Relaxed structures: Ag3Al5

One point defect at a time was put into Ag3Al5: Ag-on-Al antisite (next to 4 Ag and 8 Al); Al vacancy (next to 3 Ag and 9 Al). The perfect cell has 32 atoms. Its lattice was held, and the atoms relaxed.

A neutral Ag-on-Al antisite (next to 4 Ag and 8 Al) in Ag3Al5 (P2/m), 32-atom cell, relaxed in r2SCAN:
{"group": "C2/m", "cell": {"a": 13.302, "b": 11.952, "c": 7.989, "beta": 124.26}, "sites": [["Ag", "2a", 0, 0, 0], ["Ag", "2b", 0, 0.5, 0], ["Ag", "2c", 0, 0, 0.5], ["Ag", "4g", 0, 0.2501, 0], ["Ag", "8j", 0.1205, 0.375, 0.3789], ["Ag", "8j", 0.1256, 0.1276, 0.3778], ["Al", "2d", 0, 0.5, 0.5], ["Al", "4h", 0, 0.2506, 0.5], ["Al", "4i", 0.2489, 0.5, 0.2572], ["Al", "4i", 0.2491, 0, 0.2497], ["Al", "8j", 0.1249, 0.125, 0.8739], ["Al", "8j", 0.1279, 0.3756, 0.8801], ["Al", "8j", 0.2487, 0.2499, 0.25]]}

A neutral Ag-on-Al antisite (next to 4 Ag and 8 Al) in Ag3Al5 (P2/m), 32-atom cell, relaxed in PBEsol:
{"group": "C2/m", "cell": {"a": 13.189, "b": 11.99, "c": 7.941, "beta": 123.95}, "sites": [["Ag", "2a", 0, 0, 0], ["Ag", "2b", 0, 0.5, 0], ["Ag", "2c", 0, 0, 0.5], ["Ag", "4g", 0, 0.2497, 0], ["Ag", "8j", 0.1197, 0.3745, 0.3775], ["Ag", "8j", 0.1251, 0.1274, 0.3765], ["Al", "2d", 0, 0.5, 0.5], ["Al", "4h", 0, 0.2494, 0.5], ["Al", "4i", 0.2491, 0, 0.2537], ["Al", "4i", 0.2498, 0.5, 0.2635], ["Al", "8j", 0.1242, 0.1244, 0.8737], ["Al", "8j", 0.1279, 0.3757, 0.8816], ["Al", "8j", 0.2484, 0.2498, 0.2535]]}

A neutral Al vacancy (next to 3 Ag and 9 Al) in Ag3Al5 (P2/m), 32-atom cell, relaxed in r2SCAN:
31
Lattice="4.4355 0 6.6447 -6.6505 5.9759 -0.0628 -6.6505 -5.9759 -0.0628" pbc="T T T"
Ag -6.625 -2.997 -0.057
Ag -13.276 0.009 -0.12
Al -11.066 -1.477 0.711
Al -4.416 -1.511 0.774
Al -4.425 1.494 0.764
Al -8.836 -2.996 1.575
Al -8.85 0.016 1.554
Al -2.186 0.008 1.638
Al -8.85 2.972 1.554
Ag -6.595 -1.5 2.448
Ag -6.582 1.494 2.431
Ag -6.595 4.488 2.448
Ag -6.596 -4.482 2.463
Al -4.434 -3 3.224
Al -11.085 0.012 3.161
Al -4.44 0.013 3.265
Al -4.44 2.975 3.265
Ag -2.275 -4.482 4.065
Ag -2.279 -1.488 4.068
Ag -2.299 1.494 4.094
Ag -2.279 4.476 4.068
Al -6.679 0.017 4.908
Al -0.015 0.006 4.944
Al -0.015 2.982 4.944
Al -0.028 -3.005 4.97
Al -4.444 -1.502 5.741
Al 2.207 -1.486 5.804
Al -4.489 1.494 5.796
Al 2.228 1.494 5.833
Ag -2.202 -0.009 6.577
Ag -2.202 2.997 6.577

A neutral Al vacancy (next to 3 Ag and 9 Al) in Ag3Al5 (P2/m), 32-atom cell, relaxed in PBEsol:
31
Lattice="4.3851 0 6.6209 -6.5946 5.9952 -0.0496 -6.5946 -5.9952 -0.0496" pbc="T T T"
Ag -6.572 -5.98 -0.04
Ag -6.572 -3.013 -0.04
Al -10.981 -1.465 0.72
Al -4.386 -1.533 0.77
Al -4.399 1.499 0.762
Al -8.748 -3.005 1.617
Al -8.755 0.018 1.592
Al -8.755 2.979 1.592
Al -2.154 0.007 1.667
Ag -6.542 -1.501 2.448
Ag -6.526 1.499 2.433
Ag -6.542 4.498 2.448
Ag -6.552 -4.496 2.457
Al -4.406 -3.023 3.207
Al -11.001 0.026 3.157
Al -4.408 0.01 3.269
Al -4.408 2.987 3.269
Ag -2.266 -4.496 4.069
Ag -2.271 -1.501 4.072
Ag -2.296 1.499 4.105
Ag -2.271 4.499 4.072
Al -0.055 -3.021 4.943
Al -6.65 0.023 4.893
Al -0.046 0.005 4.901
Al -0.046 2.992 4.901
Al -4.405 -1.518 5.741
Al 2.19 -1.479 5.79
Al -4.464 1.499 5.817
Al 2.205 1.499 5.818
Ag -2.192 -0.013 6.567
Ag -2.192 3.011 6.567
